Relaxed structures: NbAs2

Shear strain was applied to NbAs2 between [010] and [100]. The strain is the decrease of the right angle between them, in hundredths of a radian. Only the atoms relaxed in the strained cells.

NbAs2 (C2/m), +1.5% shear strain between [010] and [100], relaxed in LDA (VASP):
{"group": "P-1", "cell": {"a": 3.347, "b": 4.914, "c": 6.99, "alpha": 78.89, "beta": 76.26, "gamma": 70.95}, "sites": [["As", "2i", 0.1445, 0.246, 0.4714], ["As", "2i", 0.4082, 0.2978, 0.8914], ["Nb", "2i", 0.156, 0.8818, 0.8044]]}

NbAs2 (C2/m), +3% shear strain between [010] and [100], relaxed in LDA (VASP):
{"group": "P-1", "cell": {"a": 3.347, "b": 4.891, "c": 6.987, "alpha": 79.07, "beta": 76.36, "gamma": 71.72}, "sites": [["As", "2i", 0.1476, 0.246, 0.4714], ["As", "2i", 0.4112, 0.2977, 0.8913], ["Nb", "2i", 0.1553, 0.8816, 0.8045]]}

NbAs2 (C2/m), +4.5% shear strain between [010] and [100], relaxed in LDA (VASP):
{"group": "P-1", "cell": {"a": 3.348, "b": 4.868, "c": 6.984, "alpha": 79.24, "beta": 76.46, "gamma": 72.49}, "sites": [["As", "2i", 0.1507, 0.2461, 0.4715], ["As", "2i", 0.4142, 0.2975, 0.8912], ["Nb", "2i", 0.1545, 0.8812, 0.8046]]}
